Relaxed structures: V2MnFe

One point defect at a time was put into V2MnFe: V vacancy; Fe-on-Mn antisite. The perfect cell has 32 atoms. Its lattice was held, and the atoms relaxed.

V2MnFe (P4/mmm), spin-polarized, relaxed in PBE:
{"group": "P4/mmm", "cell": {"a": 2.879, "c": 5.718}, "sites": [["Fe", "1a", 0, 0, 0], ["Mn", "1b", 0, 0, 0.5], ["V", "2h", 0.5, 0.5, 0.2521]]}

A neutral V vacancy in V2MnFe (P4/mmm), 32-atom cell, spin-polarized, relaxed in PBE:
{"group": "I4mm", "cell": {"a": 8.142, "c": 11.435}, "sites": [["Fe", "8d", 0, 0.247, 0.5009], ["Fe", "8d", 0, 0.2506, 0.9993], ["Mn", "8d", 0, 0.2485, 0.7494], ["Mn", "8d", 0, 0.2511, 0.2498], ["V", "2a", 0, 0, 0.3665], ["V", "2a", 0, 0, 0.627], ["V", "2a", 0, 0, 0.8806], ["V", "4b", 0, 0.5, 0.1266], ["V", "4b", 0, 0.5, 0.3743], ["V", "8c", 0.2438, 0.2438, 0.1268], ["V", "8c", 0.2499, 0.2499, 0.3733]]}

A neutral Fe-on-Mn antisite in V2MnFe (P4/mmm), 32-atom cell, spin-polarized, relaxed in PBE:
{"group": "I4/mmm", "cell": {"a": 8.142, "c": 11.435}, "sites": [["Fe", "2a", 0, 0, 0], ["Fe", "4d", 0, 0.5, 0.25], ["Fe", "4e", 0, 0, 0.249], ["Fe", "8f", 0.25, 0.25, 0.25], ["Mn", "2b", 0, 0, 0.5], ["Mn", "4c", 0, 0.5, 0], ["Mn", "8h", 0.2493, 0.2493, 0], ["V", "16n", 0, 0.2495, 0.3762], ["V", "16n", 0, 0.2511, 0.1244]]}
